Relaxed structures: TlPbI3

Films of TlPbI3 with (110) faces were cut to different thicknesses. Each has the bulk's composition, and bare surfaces. The in-plane lattice was held at the bulk's, and all atoms relaxed.

The (110) surface of TlPbI3 (Cmcm), 4.4 Å film, relaxed in r2SCAN:
10
Lattice="11.902 0 0 0 7.9642 0 0 0 16.1048" pbc="T T F"
I 0.501 6.722 6.471
I 5.45 6.722 6.471
I 8.926 1.498 6.838
Tl 8.926 4.921 7.599
Pb 0 1.375 8.052
Pb 5.951 1.375 8.052
Tl 2.975 5.793 8.506
I 2.975 1.252 9.267
I 6.452 3.992 9.634
I 11.401 3.992 9.634

The (110) surface of TlPbI3 (Cmcm), 4.4 Å film, relaxed in PBEsol:
10
Lattice="11.6646 0 0 0 7.7802 0 0 0 16.1048" pbc="T T F"
I 0.469 6.523 6.499
I 5.363 6.523 6.499
I 8.748 1.486 6.813
Tl 8.748 4.817 7.593
Pb 0 1.343 8.052
Pb 5.832 1.343 8.052
Tl 2.916 5.649 8.512
I 2.916 1.2 9.292
I 6.301 3.944 9.606
I 11.196 3.944 9.606

The (110) surface of TlPbI3 (Cmcm), 8.7 Å film, relaxed in r2SCAN:
20
Lattice="11.902 0 0 0 7.9642 0 0 0 20.4732" pbc="T T F"
I 6.329 6.539 6.479
I 11.524 6.539 6.479
I 8.926 2.382 7.272
Tl 2.975 5.442 7.258
Pb 6.065 1.189 8.032
Pb 11.788 1.189 8.032
Tl 8.926 5.578 8.625
I 2.975 0.355 8.717
I 0.78 4.122 9.762
I 5.171 4.122 9.762
I 6.731 0.003 10.712
I 11.122 0.003 10.712
I 8.926 3.769 11.756
Tl 2.975 6.511 11.848
Pb 0.114 2.936 12.442
Pb 5.837 2.936 12.442
I 2.975 1.743 13.201
Tl 8.926 6.647 13.215
I 0.378 5.55 13.994
I 5.573 5.55 13.994

The (110) surface of TlPbI3 (Cmcm), 8.7 Å film, relaxed in PBEsol:
20
Lattice="11.6646 0 0 0 7.7802 0 0 0 20.4732" pbc="T T F"
I 6.172 6.361 6.552
I 11.325 6.361 6.552
I 8.748 2.388 7.293
Tl 2.916 5.337 7.333
Pb 5.935 1.199 8.082
Pb 11.562 1.199 8.082
Tl 8.748 5.498 8.644
I 2.916 0.371 8.837
I 0.757 4.055 9.741
I 5.076 4.055 9.741
I 6.589 7.755 10.732
I 10.908 7.755 10.732
I 8.748 3.658 11.637
Tl 2.916 6.311 11.829
Pb 0.102 2.831 12.391
Pb 5.73 2.831 12.391
Tl 8.748 6.472 13.141
I 2.916 1.642 13.18
I 0.34 5.449 13.921
I 5.492 5.449 13.921

The (110) surface of TlPbI3 (Cmcm), 13.1 Å film, relaxed in r2SCAN:
30
Lattice="11.902 0 0 0 7.9642 0 0 0 24.8417" pbc="T T F"
I 6.421 6.62 6.447
I 11.432 6.62 6.447
Tl 2.975 5.349 7.162
I 8.926 2.44 7.277
Pb 6.08 1.229 8.015
Pb 11.773 1.229 8.015
I 2.975 0.352 8.515
Tl 8.926 5.559 8.682
I 0.76 4.171 9.635
I 5.191 4.171 9.635
I 6.678 0.02 10.756
I 11.175 0.02 10.756
Tl 2.975 6.373 11.378
I 8.926 3.929 11.924
Pb 0 2.75 12.421
Pb 5.951 2.75 12.421
I 2.975 1.571 12.917
Tl 8.926 7.091 13.464
I 0.727 5.48 14.085
I 5.224 5.48 14.085
I 6.711 1.329 15.207
I 11.142 1.329 15.207
Tl 2.975 7.905 16.159
I 8.926 5.147 16.327
Pb 0.129 4.271 16.827
Pb 5.822 4.271 16.827
I 2.975 3.06 17.564
Tl 8.926 0.151 17.68
I 0.47 6.844 18.395
I 5.481 6.844 18.395

The (110) surface of TlPbI3 (Cmcm), 13.1 Å film, relaxed in PBEsol:
30
Lattice="11.6646 0 0 0 7.7802 0 0 0 24.8417" pbc="T T F"
I 6.25 6.427 6.552
I 11.247 6.427 6.552
Tl 2.916 5.264 7.243
I 8.748 2.429 7.314
Pb 5.963 1.217 8.121
Pb 11.534 1.217 8.121
I 2.916 0.376 8.654
Tl 8.748 5.464 8.73
I 0.74 4.088 9.661
I 5.093 4.088 9.661
I 6.542 7.743 10.823
I 10.955 7.743 10.823
Tl 2.916 6.191 11.408
I 8.748 3.883 11.89
Pb 0 2.686 12.421
Pb 5.832 2.686 12.421
I 2.916 1.49 12.952
Tl 8.748 6.962 13.434
I 0.709 5.41 14.019
I 5.123 5.41 14.019
I 6.572 1.285 15.181
I 10.925 1.285 15.181
Tl 2.916 7.689 16.112
I 8.748 4.997 16.188
Pb 0.13 4.155 16.721
Pb 5.702 4.155 16.721
I 2.916 2.943 17.528
Tl 8.748 0.108 17.599
I 0.417 6.726 18.29
I 5.415 6.726 18.29

The (110) surface of TlPbI3 (Cmcm), 17.5 Å film, relaxed in r2SCAN:
40
Lattice="11.902 0 0 0 7.9642 0 0 0 29.2102" pbc="T T F"
I 6.411 6.612 6.392
I 11.442 6.612 6.392
Tl 2.975 5.391 7.093
I 8.926 2.456 7.225
Pb 6.085 1.229 7.963
Pb 11.768 1.229 7.963
I 2.975 0.368 8.466
Tl 8.926 5.595 8.614
I 0.746 4.175 9.581
I 5.205 4.175 9.581
I 6.709 0.055 10.7
I 11.144 0.055 10.7
Tl 2.975 6.347 11.363
I 8.926 3.966 11.876
Pb 0.001 2.831 12.346
Pb 5.95 2.831 12.346
I 2.975 1.624 12.772
Tl 8.926 6.988 13.496
I 0.652 5.53 13.964
I 5.299 5.53 13.964
I 6.603 1.345 15.246
I 11.25 1.345 15.246
Tl 2.975 7.851 15.714
I 8.926 5.251 16.439
Pb 5.952 4.044 16.864
Pb 11.901 4.044 16.864
I 2.975 2.909 17.334
Tl 8.926 0.528 17.848
I 0.758 6.82 18.51
I 5.193 6.82 18.51
I 6.697 2.699 19.629
I 11.156 2.699 19.629
Tl 2.975 1.279 20.596
I 8.926 6.507 20.744
Pb 0.134 5.645 21.247
Pb 5.817 5.645 21.247
I 2.975 4.419 21.985
Tl 8.926 1.484 22.117
I 0.46 0.263 22.818
I 5.491 0.263 22.818

The (110) surface of TlPbI3 (Cmcm), 17.5 Å film, relaxed in PBEsol:
40
Lattice="11.6646 0 0 0 7.7802 0 0 0 29.2102" pbc="T T F"
I 6.25 6.405 6.542
I 11.247 6.405 6.542
Tl 2.916 5.263 7.224
I 8.748 2.426 7.319
Pb 5.965 1.199 8.117
Pb 11.532 1.199 8.117
I 2.916 0.356 8.647
Tl 8.748 5.479 8.712
I 0.726 4.08 9.648
I 5.107 4.08 9.648
I 6.574 7.762 10.819
I 10.923 7.762 10.819
Tl 2.916 6.143 11.428
I 8.748 3.909 11.9
Pb 5.841 2.736 12.395
Pb 11.656 2.736 12.395
I 2.916 1.532 12.807
Tl 8.748 6.872 13.513
I 0.634 5.436 13.973
I 5.198 5.436 13.973
I 6.466 1.28 15.238
I 11.031 1.28 15.238
Tl 2.916 7.624 15.697
I 8.748 5.184 16.403
Pb 0.008 3.979 16.815
Pb 5.824 3.979 16.815
I 2.916 2.807 17.311
Tl 8.748 0.573 17.783
I 0.741 6.734 18.391
I 5.091 6.734 18.391
I 6.558 2.636 19.562
I 10.939 2.636 19.562
Tl 2.916 1.237 20.498
I 8.748 6.36 20.563
Pb 0.133 5.517 21.094
Pb 5.7 5.517 21.094
I 2.916 4.29 21.891
Tl 8.748 1.453 21.986
I 0.418 0.311 22.668
I 5.415 0.311 22.668
